Computed properties of MnNiTe2 (R3m)

The starting structure is that of NiTe (R-3m), with half of the Ni replaced by Mn in one ordered arrangement.

VASP relaxed the cell in rev-vdW-DF2, with PBE PAW potentials (Mn_pv, Ni, Te), a 500 eV cutoff, Gaussian smearing of 0.1 eV.

Computing times, on virtual CPUs of a shared server
Method | k-points | One run
rev-vdW-DF2 (VASP) | 11×11×11 | 1.9 min on 8 CPUs
One run is the wall time to compute the 4-atom cell from scratch, at fixed geometry with those k-points, plus any analysis of its bands, orbitals and charges, which differs between methods.

The density of states is a broadened average over interpolated bands, and can be 20% or more from the value at the Fermi level itself. The formation energy's elemental references include antiferromagnetic fcc Mn. The Fermi velocity is from interpolated bands, which at times puts it 10 to 20% too low. Bulk MnNiTe2 was computed with parallel spins. At its relaxed geometry under rev-vdW-DF2, one antiparallel start ends about 75 meV per magnetic atom higher, and no other order was tried.

Property | rev-vdW-DF2
Formation energy (eV/atom) | −0.110
Spin moment per atom (μB) | 0.84
Volume per atom (Å³) | 23.11
Density of states at E_F (states/eV per atom) | 0.47
Mean Fermi velocity (10⁵ m/s) | 4.2

It has no band gap in rev-vdW-DF2, and the states at the Fermi level are mainly Ni d, Mn d and Te p.

The crystal is trigonal, R3m (No. 160, hexagonal axes), with a = 3.933 Å, c = 20.709 Å. Its sites are Mn 3a (0, 0, 0.8646); Ni 3a (0, 0, 0.1339); Te 3a (0, 0, 0.7423), 3a (0, 0, 0.2593).